Relaxed structures: RuTe2

One point defect at a time was put into RuTe2: Ru vacancy; Te vacancy; O interstitial. The perfect cell has 24 atoms. Its lattice was held, and the atoms relaxed.

A neutral Ru vacancy in RuTe2 (Pa-3), 24-atom cell, relaxed in r2SCAN (VASP):
{"group": "R-3", "cell": {"a": 9.108, "c": 22.31}, "sites": [["Ru", "3b", 0, 0, 0.5], ["Ru", "9d", 0, 0.5, 0.5], ["Ru", "9e", 0, 0.5, 0], ["Te", "6c", 0, 0, 0.1863], ["Te", "6c", 0, 0, 0.3133], ["Te", "18f", 0.0008, 0.7503, 0.5627], ["Te", "18f", 0.005, 0.2573, 0.9378]]}

A neutral Ru vacancy in RuTe2 (Pa-3), 24-atom cell, relaxed in PBEsol (VASP):
{"group": "R-3", "cell": {"a": 9.016, "c": 22.086}, "sites": [["Ru", "3b", 0, 0, 0.5], ["Ru", "9d", 0, 0.5, 0.5], ["Ru", "9e", 0, 0.5, 0], ["Te", "6c", 0, 0, 0.1857], ["Te", "6c", 0, 0, 0.3141], ["Te", "18f", 0.0017, 0.251, 0.4376], ["Te", "18f", 0.0076, 0.2563, 0.9388]]}

A neutral Te vacancy in RuTe2 (Pa-3), 24-atom cell, relaxed in r2SCAN (VASP):
{"group": "R3", "cell": {"a": 9.108, "c": 22.31}, "sites": [["Ru", "3a", 0, 0, 0.4997], ["Ru", "3a", 0, 0, 0.9974], ["Ru", "9b", 0.0011, 0.5005, 0.0005], ["Ru", "9b", 0.1697, 0.8204, 0.8318], ["Te", "3a", 0, 0, 0.1867], ["Te", "3a", 0, 0, 0.3146], ["Te", "3a", 0, 0, 0.7026], ["Te", "9b", 0.0023, 0.754, 0.0605], ["Te", "9b", 0.0023, 0.2497, 0.9351], ["Te", "9b", 0.006, 0.2549, 0.4376], ["Te", "9b", 0.091, 0.6739, 0.2294]]}

A neutral Te vacancy in RuTe2 (Pa-3), 24-atom cell, relaxed in PBEsol (VASP):
{"group": "R3", "cell": {"a": 9.016, "c": 22.086}, "sites": [["Ru", "3a", 0, 0, 0.4995], ["Ru", "3a", 0, 0, 0.9976], ["Ru", "9b", 0.0001, 0.4999, 0.0004], ["Ru", "9b", 0.169, 0.8214, 0.8321], ["Te", "3a", 0, 0, 0.1864], ["Te", "3a", 0, 0, 0.316], ["Te", "3a", 0, 0, 0.6992], ["Te", "9b", 0.0007, 0.7533, 0.0605], ["Te", "9b", 0.0046, 0.251, 0.9353], ["Te", "9b", 0.009, 0.2568, 0.4383], ["Te", "9b", 0.0915, 0.6755, 0.2291]]}

A neutral O interstitial in RuTe2 (Pa-3), 24-atom cell, relaxed in r2SCAN (VASP):
25
Lattice="6.4403 0 6.4403 0 6.4403 6.4403 -6.4403 0 6.4403" pbc="T T T"
Te -0.932 0.816 3.944
O 1.039 3.265 4.48
Te -4.075 0.808 5.553
Te 2.345 0.879 5.555
Te 0.905 4.151 6.124
Ru -0.034 0.029 6.353
Ru 3.226 3.237 6.494
Te -0.902 2.356 7.239
Te -4.071 2.359 8.661
Te 2.379 2.388 8.851
Te 0.758 5.648 8.866
Ru -3.257 0.014 9.593
Ru -0.062 3.2 9.62
Te -0.857 0.79 10.402
Te -2.512 4.004 10.421
Te 4.052 4.046 10.404
Te 0.794 4.052 11.968
Ru -0.055 0.016 12.824
Ru 3.21 3.216 12.783
Te -0.876 2.398 13.525
Te 3.966 5.636 13.621
Te -2.409 5.631 13.66
Te 0.765 5.595 15.173
Ru -0.112 3.122 15.796
Ru 3.152 6.405 16.041

A neutral O interstitial in RuTe2 (Pa-3), 24-atom cell, relaxed in PBEsol (VASP):
25
Lattice="6.3756 0 6.3756 0 6.3756 6.3756 -6.3756 0 6.3756" pbc="T T T"
Te -0.943 0.822 3.921
O 1.074 3.185 4.425
Te -4.049 0.808 5.487
Te 2.312 0.887 5.485
Te 0.896 4.106 6.08
Ru -0.034 0.029 6.286
Ru 3.203 3.201 6.427
Te -0.916 2.313 7.179
Te -4.042 2.326 8.558
Te 2.347 2.359 8.757
Te 0.753 5.592 8.774
Ru -3.226 0.018 9.497
Ru -0.063 3.174 9.519
Te -0.859 0.798 10.304
Te -2.481 3.969 10.326
Te 4.028 4.024 10.309
Te 0.799 4.027 11.835
Ru 3.175 3.187 12.646
Ru -0.058 0.02 12.692
Te -0.865 2.37 13.393
Te -2.377 5.566 13.53
Te 3.93 5.574 13.491
Te 0.764 5.529 15.012
Ru -0.106 3.096 15.649
Ru 3.114 6.338 15.88
